Relaxed structures: SnSiO4

In SnSiO4, every Sn atom was replaced by Ti or Ge. Each began in the structure of SnSiO4, and the atoms and the lattice relaxed within its symmetry.

GeSiO4 (P2), relaxed in PBE (VASP):
{"group": "P2", "cell": {"a": 5.61, "b": 5.042, "c": 8.792, "beta": 90.08}, "sites": [["Ge", "1a", 0, 0.5384, 0], ["Ge", "2e", 0.3458, 0.7311, 0.725], ["O", "2e", 0.1001, 0.2254, 0.3626], ["O", "2e", 0.116, 0.7496, 0.8602], ["O", "2e", 0.2233, 0.8489, 0.5542], ["O", "2e", 0.2276, 0.3395, 0.0757], ["O", "2e", 0.4164, 0.9281, 0.2118], ["O", "2e", 0.4573, 0.4099, 0.6955], ["Si", "1b", 0, 0.0369, 0.5], ["Si", "2e", 0.3203, 0.2298, 0.24]]}

GeSiO4 (P2), held on the lattice of SnSiO4, relaxed in PBE (VASP):
{"group": "P2", "cell": {"a": 5.853, "b": 5.143, "c": 9.484, "beta": 91.57}, "sites": [["Ge", "1a", 0, 0.5219, 0], ["Ge", "2e", 0.342, 0.7424, 0.7437], ["O", "2e", 0.149, 0.1997, 0.3933], ["O", "2e", 0.1631, 0.3274, 0.1178], ["O", "2e", 0.1727, 0.8302, 0.5947], ["O", "2e", 0.1802, 0.7222, 0.899], ["O", "2e", 0.4384, 0.9661, 0.2181], ["O", "2e", 0.4816, 0.4506, 0.7008], ["Si", "1b", 0, 0.0178, 0.5], ["Si", "2e", 0.3154, 0.2416, 0.2578]]}
